Relaxed structures: Ga2SbAs

In Ga2SbAs, one Ga atom in 16 was replaced by Al, Zn or In. All runs used one cell of 32 atoms, in which the atoms and the lattice relaxed.

Al substituting for Ga in Ga2SbAs (P-4m2), 1 in 16, relaxed in PBE:
{"group": "Fmm2", "cell": {"a": 16.918, "b": 16.918, "c": 11.986}, "sites": [["Al", "4a", 0, 0, 0.9893], ["As", "8d", 0.125, 0, 0.375], ["As", "8d", 0.1252, 0, 0.8751], ["As", "16e", 0.1249, 0.25, 0.3751], ["Ga", "4a", 0, 0, 0.4915], ["Ga", "8b", 0.25, 0.25, 0.4913], ["Ga", "8c", 0, 0.2499, 0.992], ["Ga", "8d", 0.2498, 0, 0.4918], ["Ga", "16e", 0.1249, 0.1251, 0.2586], ["Ga", "16e", 0.1251, 0.1251, 0.7584], ["Sb", "8c", 0, 0.1244, 0.1249], ["Sb", "8c", 0, 0.1249, 0.625], ["Sb", "16e", 0.2499, 0.1251, 0.1251]]}

Zn substituting for Ga in Ga2SbAs (P-4m2), 1 in 16, relaxed in PBE:
{"group": "Fmm2", "cell": {"a": 16.876, "b": 16.901, "c": 11.979}, "sites": [["As", "8c", 0, 0.1245, 0.6254], ["As", "8c", 0, 0.1251, 0.1237], ["As", "16e", 0.2494, 0.1247, 0.1245], ["Ga", "4a", 0, 0, 0.5088], ["Ga", "8b", 0.25, 0.25, 0.0089], ["Ga", "8c", 0, 0.2499, 0.0105], ["Ga", "8d", 0.2488, 0, 0.0061], ["Ga", "16e", 0.1237, 0.126, 0.2406], ["Ga", "16e", 0.1258, 0.1235, 0.7416], ["Sb", "8d", 0.1217, 0, 0.8765], ["Sb", "8d", 0.1248, 0, 0.3738], ["Sb", "16e", 0.1249, 0.2493, 0.8753], ["Zn", "4a", 0, 0, 0.0134]]}
